Computed properties of MnNiF4 (P4/nbm)

The starting structure is that of MnF2 (P-42m), with 1/2 of the Mn replaced by Ni in one ordered arrangement.

How was it computed?
Structure relaxed by PBEsol in the program Quantum ESPRESSO.

Computing times, on virtual CPUs of a shared server
Method | k-points | One run
PBEsol (Quantum ESPRESSO) | 7×7×7 | 2.7 min on 8 CPUs
One run is the wall time to compute the 12-atom cell from scratch, at fixed geometry with those k-points, plus any analysis of its bands, orbitals and charges, which differs between methods.

A machine-learned potential finds that this structure, once disturbed, distorts and gains at least 102 meV per atom. The density of states is a broadened average over interpolated bands, and can be 20% or more from the value at the Fermi level itself. The orbitals' densities at the program's own Fermi level add up to more than the PBEsol density of states. Two such values in three are over 10% too low, and some by half. PBEsol often misses the gap of magnetic compounds like this one. The formation energy's elemental references include antiferromagnetic fcc Mn. Bulk MnNiF4 was computed with one antiparallel order, which can lower its symmetry. At its relaxed geometry under PBEsol, the parallel order ends about 125 meV per magnetic atom higher, and no other order was tried.

Where are the atoms?
The crystal is tetragonal (P4/nbm). Its primitive cell in extended XYZ format, in Å:
12
Lattice="5.0912 0 0 0 5.1086 0 0 0 5.0912" pbc="T T T"
F 3.519 1.364 3.519
F 3.519 3.745 1.572
F 4.118 3.745 4.118
F 4.118 1.364 0.973
F 1.572 3.745 3.519
F 0.973 3.745 0.973
F 0.973 1.364 4.118
F 1.572 1.364 1.572
Mn 0 2.554 2.546
Mn 2.546 2.554 0
Ni 0 0 0
Ni 2.546 0 2.546

What does the calculation predict?
Formation energy (eV/atom): PBEsol gives −1.814
Spin moment per atom (μB): PBEsol gives 0.50
Volume per atom (Å³): PBEsol gives 11.03
Density of states within 0.4 eV of E_F (states/eV per atom): PBEsol gives 0.58

It has no band gap in PBEsol, and the states at the Fermi level are mainly Ni d. Local-orbital vdW-DF2 in the program SIESTA disagrees on the formation energy, giving −2.462 eV/atom.